Computed properties of NbMo4 (I4/mmm)

NbMo4 was built from WMo4 (I4/mmm; itself made from Mo by substitution) by replacing W by Nb.

How was it computed?
VASP relaxed the cell in PBE, with PBE PAW potentials (Nb_sv, Mo_sv), a 450 eV cutoff, Gaussian smearing of 0.1 eV. That geometry also served for r2SCAN (VASP). A copy was also relaxed with the machine-learned potential MACE-MPA-0.

Computing times, on virtual CPUs of a shared server
Method | k-points | One run
PBE (VASP) | 13×13×13 | 3.9 min on 1 CPU
r2SCAN (VASP) | 13×13×13 | 1.7 min on 6 CPUs
MACE-MPA-0 | n/a | under 1 s on 1 CPU
One run is the wall time to compute the 5-atom cell from scratch, at fixed geometry with those k-points, plus any analysis of its bands, orbitals and charges, which differs between methods.

A machine-learned potential finds that this structure, once disturbed, distorts and gains at least 329 meV per atom. The density of states is a broadened average over interpolated bands, and can be 20% or more from the value at the Fermi level itself.

Where are the atoms?
data_NbMo4
_symmetry_space_group_name_H-M 'I4/mmm'
_symmetry_Int_Tables_number 139
_cell_length_a 2.656
_cell_length_b 2.656
_cell_length_c 23.497
_cell_angle_alpha 90
_cell_angle_beta 90
_cell_angle_gamma 90
loop_
_atom_site_label
_atom_site_fract_x
_atom_site_fract_y
_atom_site_fract_z
Mo1 0 0 0.2011
Mo2 0 0 0.3976
Nb1 0 0 0

What does the calculation predict?
Property | Method and value
Formation energy (eV/atom) | PBE gives 0.282, MACE-MPA-0 gives 0.264
Volume per atom (Å³) | PBE gives 16.58, MACE-MPA-0 gives 16.52
Density of states at E_F (states/eV per atom) | PBE gives 0.89, r2SCAN gives 0.76

It has no band gap in PBE, and the states at the Fermi level are mainly Mo d.

What is known of its stability?
At 0 K, MACE-MPA-0 finds it unstable against strain. In PBE it is unstable against its elements.